Magnetic moments of LiMnP2O7 (P21)

The starting structure is Materials Project mp-26981.

Method
VASP relaxed the atoms and the lattice in PBE+U, with PBE PAW potentials (Li_sv, O, P, Mn_pv), a 520 eV cutoff, Gaussian smearing of 0.05 eV, U = 3.9 eV on Mn d and 5×3×4 k-points along the computed cell's own vectors. r2SCAN was run once at that geometry, with no U, from the same starting spins. The spins are collinear and spin–orbit coupling is left out, so no moment has an orbital part. An atom's moment is the part within a sphere round it, so the atoms' moments needn't add up to the cell's. In a test, such moments on V to Ni lay typically 0.2 to 0.4 μB from measured ordered moments. In a test, a search of spin orders like the one below ended with antiparallel spins for three in four known antiferromagnets, and with parallel ones for seven in eight ferromagnets.

Computing times, on virtual CPUs of a shared server
Method | k-points | Work | Runs | Total CPU time
PBE+U (VASP) | 5×3×4 | 1 cell of 22 atoms, relaxed | 3 | 47 min
r2SCAN (VASP) | 5×3×4 | 1 cell of 22 atoms, fixed geometry | 1 | 45 min
A total includes any relaxation, mostly from another method's geometry, and further runs for band edges, spin states, other properties or references, whose cells and meshes can differ.

The PBE+U formation energy is against the pure elements, each relaxed by the same method but with no U on Mn. It includes the fitted corrections of Wang et al. (2021) that the Materials Project uses: −0.687 eV for each O and −1.668 eV for each Mn. In a test on known compounds, such values lay typically 0.05 eV per atom from measured enthalpies, and over 0.18 in one case of ten. It doesn't show whether the crystal is stable against other compounds.

Structure
The crystal is monoclinic (P21). Its 22-atom cell in extended XYZ format, in Å:
22
Lattice="4.8033 0 0.0201 0 8.3513 0 -2.3219 0 6.7269" pbc="T T T"
Li 2.049 7.397 5.582
Li 0.432 3.221 1.165
O 1.59 4.768 0.695
O -0.226 4.441 2.642
O 0.207 4.883 5.061
O 3.829 5.931 0.153
O -0.538 7.625 2.358
O 3.019 3.45 4.389
O 3.609 3.383 0.086
O -1.347 1.756 6.594
O 0.891 0.592 6.052
O -1.128 7.558 6.661
O 1.934 6.683 2.674
O 0.548 2.508 4.073
O 2.274 0.707 1.686
O 2.707 0.266 4.105
P 2.812 7.947 2.75
P 0.588 4.716 6.626
P 1.894 0.541 0.121
P -0.33 3.772 3.996
Mn 0.468 6.205 1.513
Mn 2.013 2.029 5.234

Spin moments in μB, in the same order of atoms:
PBE+U: 0.00 0.00 −0.02 0.02 0.00 −0.01 −0.02 −0.02 0.03 −0.01 −0.02 0.03 −0.02 −0.02 0.00 0.02 0.01 0.01 0.01 0.01 3.89 3.89
r2SCAN: 0.00 0.00 −0.01 0.03 0.00 0.00 0.00 0.00 0.04 0.00 −0.01 0.04 0.00 0.00 0.00 0.03 0.01 0.01 0.01 0.01 3.78 3.78

Results
Net spin moment of the 22-atom cell: PBE+U gives 8.00 μB, r2SCAN gives 8.00 μB
Formation energy: PBE+U gives −2.589 eV/atom
Volume: PBE+U gives 12.28 Å³ per atom

In PBE+U the state given has parallel spins, and a gap at the computed k-points. Its spins started with sizes of 5 μB on Mn. The crystal was first relaxed from a start with parallel spins, and one other pattern of signs was then tried at that geometry. The first state is the one given. The other had antiparallel spins that cancel, and lay 7 meV per atom of Mn above it. So small a difference leaves the true order open. The relaxation kept the symmetry of the atoms and their starting spins. Any distortions of under 0.02 Å were then averaged out.